Relaxed structures: WMoS2Se2

One point defect at a time was put into WMoS2Se2: S vacancy (next to 3 Mo); Se vacancy (next to 3 W); Se-on-W antisite. The perfect cell has 24 atoms. Its lattice was held, and the atoms relaxed.

A neutral S vacancy (next to 3 Mo) in WMoS2Se2 (P3m1), 24-atom cell, relaxed in PBE+D3(BJ) (VASP):
{"group": "P3m1", "cell": {"a": 6.429, "c": 12.403}, "sites": [["Mo", "1c", "2/3", "1/3", 0.2562], ["Mo", "3d", 0.1642, 0.3283, 0.2558], ["S", "1c", "2/3", "1/3", 0.8779], ["S", "3d", 0.1668, 0.3336, 0.8781], ["S", "3d", 0.5009, 0.0017, 0.3784], ["Se", "1a", 0, 0, 0.1193], ["Se", "1c", "2/3", "1/3", 0.6148], ["Se", "3d", 0.005, 0.5025, 0.1189], ["Se", "3d", 0.1663, 0.3326, 0.6148], ["W", "1a", 0, 0, 0.7542], ["W", "3d", 0.0001, 0.5, 0.7537]]}

A neutral Se-on-W antisite in WMoS2Se2 (P3m1), 24-atom cell, relaxed in PBE+D3(BJ) (VASP):
24
Lattice="3.2143 -5.5673 0 -6.4285 0 0 0 0 -12.4029" pbc="T T T"
S -3.141 -5.473 -10.974
S -1.657 -2.902 -10.974
S -4.809 -2.796 -10.891
S -3.177 -0.027 -10.896
W -1.552 -4.676 -9.373
W 1.665 -4.59 -9.371
W -3.233 -1.938 -9.371
Se -0.552 -1.542 -9.381
Se 1.596 -2.782 -7.663
Se -3.168 -0.032 -7.662
Se -3.159 -5.48 -7.573
Se -1.659 -2.883 -7.573
S -1.595 -4.651 -4.687
S 1.619 -4.649 -4.691
S -3.204 -1.869 -4.691
S 0.011 -1.867 -4.686
Mo -4.81 -2.795 -3.16
Mo -1.598 -2.794 -3.161
Mo -6.419 -0.011 -3.161
Mo -3.2 -0.014 -3.162
Se -1.594 -4.652 -1.451
Se 1.619 -4.649 -1.445
Se -3.205 -1.869 -1.445
Se 0.011 -1.867 -1.448
